Relaxed structures: ZrSiC2

Hydrostatic pressure was applied to ZrSiC2. The atoms and the lattice relaxed at each pressure.

ZrSiC2 (R3m), at 2.5 GPa, relaxed in PBEsol (VASP):
{"group": "R3m", "cell": {"a": 3.273, "c": 67.012}, "sites": [["C", "3a", 0, 0, 0.089], ["C", "3a", 0, 0, 0.2658], ["C", "3a", 0, 0, 0.3491], ["C", "3a", 0, 0, 0.4695], ["C", "3a", 0, 0, 0.5524], ["C", "3a", 0, 0, 0.7191], ["C", "3a", 0, 0, 0.8392], ["C", "3a", 0, 0, 0.9689], ["Si", "3a", 0, 0, 0.294], ["Si", "3a", 0, 0, 0.3771], ["Si", "3a", 0, 0, 0.4977], ["Si", "3a", 0, 0, 0.7476], ["Zr", "3a", 0, 0, 0.0021], ["Zr", "3a", 0, 0, 0.1223], ["Zr", "3a", 0, 0, 0.5849], ["Zr", "3a", 0, 0, 0.8725]]}

ZrSiC2 (R3m), at 5 GPa, relaxed in PBEsol (VASP):
{"group": "R3m", "cell": {"a": 3.256, "c": 66.772}, "sites": [["C", "3a", 0, 0, 0.0311], ["C", "3a", 0, 0, 0.1609], ["C", "3a", 0, 0, 0.2809], ["C", "3a", 0, 0, 0.4476], ["C", "3a", 0, 0, 0.5305], ["C", "3a", 0, 0, 0.6508], ["C", "3a", 0, 0, 0.7341], ["C", "3a", 0, 0, 0.911], ["Si", "3a", 0, 0, 0.2524], ["Si", "3a", 0, 0, 0.5023], ["Si", "3a", 0, 0, 0.6229], ["Si", "3a", 0, 0, 0.706], ["Zr", "3a", 0, 0, 0.1276], ["Zr", "3a", 0, 0, 0.4151], ["Zr", "3a", 0, 0, 0.8777], ["Zr", "3a", 0, 0, 0.998]]}

ZrSiC2 (R3m), at 7.5 GPa, relaxed in PBEsol (VASP):
{"group": "R3m", "cell": {"a": 3.24, "c": 66.545}, "sites": [["C", "3a", 0, 0, 0.0889], ["C", "3a", 0, 0, 0.2659], ["C", "3a", 0, 0, 0.3492], ["C", "3a", 0, 0, 0.4695], ["C", "3a", 0, 0, 0.5524], ["C", "3a", 0, 0, 0.7191], ["C", "3a", 0, 0, 0.8391], ["C", "3a", 0, 0, 0.9689], ["Si", "3a", 0, 0, 0.2941], ["Si", "3a", 0, 0, 0.3772], ["Si", "3a", 0, 0, 0.4977], ["Si", "3a", 0, 0, 0.7476], ["Zr", "3a", 0, 0, 0.002], ["Zr", "3a", 0, 0, 0.1222], ["Zr", "3a", 0, 0, 0.5849], ["Zr", "3a", 0, 0, 0.8723]]}
